Relaxed structures: Li2GeO3

In Li2GeO3, every Ge atom was replaced by Si, Sn or Pb. Each began in the structure of Li2GeO3, and the atoms and the lattice relaxed within its symmetry.

Li2PbO3 (Cmc21), held on the lattice of Li2GeO3, relaxed in PBEsol (VASP):
{"group": "Cmc2_1", "cell": {"a": 9.616, "b": 5.464, "c": 4.852}, "sites": [["Li", "8b", 0.1792, 0.3178, 0.4926], ["O", "4a", 0, 0.1667, 0.5588], ["O", "8b", 0.1793, 0.3671, 0.1207], ["Pb", "4a", 0, 0.2206, 0.9966]]}
